Relaxed structures: MoP

In MoP, a fraction x of the P atoms was replaced by As. Every composition used one cell of 6 atoms with 3 of these sites, and the atoms and the lattice relaxed.

MoP (P-6m2), relaxed in r2SCAN (VASP):
{"group": "P-6m2", "cell": {"a": 3.236, "c": 3.182}, "sites": [["Mo", "1a", 0, 0, 0], ["P", "1d", "1/3", "2/3", 0.5]]}

MoP (P-6m2), relaxed in MS0 (VASP):
{"group": "P-6m2", "cell": {"a": 3.223, "c": 3.185}, "sites": [["Mo", "1a", 0, 0, 0], ["P", "1d", "1/3", "2/3", 0.5]]}

Mo3AsP2 (R32), relaxed in PBEsol (VASP):
{"group": "R32", "cell": {"a": 5.625, "c": 9.665}, "sites": [["As", "3b", 0, 0, 0.5], ["Mo", "9d", 0, 0.6762, 0], ["P", "6c", 0, 0, 0.1697]]}

Mo3AsP2 (R32), relaxed in MS0 (VASP):
{"group": "R32", "cell": {"a": 5.64, "c": 9.689}, "sites": [["As", "3a", 0, 0, 0], ["Mo", "9e", 0, 0.6753, 0.5], ["P", "6c", 0, 0, 0.3305]]}

Mo3As2P (R32), relaxed in PBEsol (VASP):
{"group": "R32", "cell": {"a": 5.689, "c": 9.812}, "sites": [["As", "6c", 0, 0, 0.3378], ["Mo", "9e", 0, 0.6548, 0.5], ["P", "3a", 0, 0, 0]]}

Mo3As2P (R32), relaxed in MS0 (VASP):
{"group": "R32", "cell": {"a": 5.694, "c": 9.828}, "sites": [["As", "6c", 0, 0, 0.3373], ["Mo", "9e", 0, 0.6563, 0.5], ["P", "3a", 0, 0, 0]]}

MoAs (P-6m2), relaxed in r2SCAN (VASP):
{"group": "P-6m2", "cell": {"a": 3.35, "c": 3.328}, "sites": [["As", "1d", "1/3", "2/3", 0.5], ["Mo", "1a", 0, 0, 0]]}

MoAs (P-6m2), relaxed in PBEsol (VASP):
{"group": "P-6m2", "cell": {"a": 3.319, "c": 3.324}, "sites": [["As", "1d", "1/3", "2/3", 0.5], ["Mo", "1a", 0, 0, 0]]}

MoAs (P-6m2), relaxed in MS0 (VASP):
{"group": "P-6m2", "cell": {"a": 3.316, "c": 3.326}, "sites": [["As", "1d", "1/3", "2/3", 0.5], ["Mo", "1a", 0, 0, 0]]}
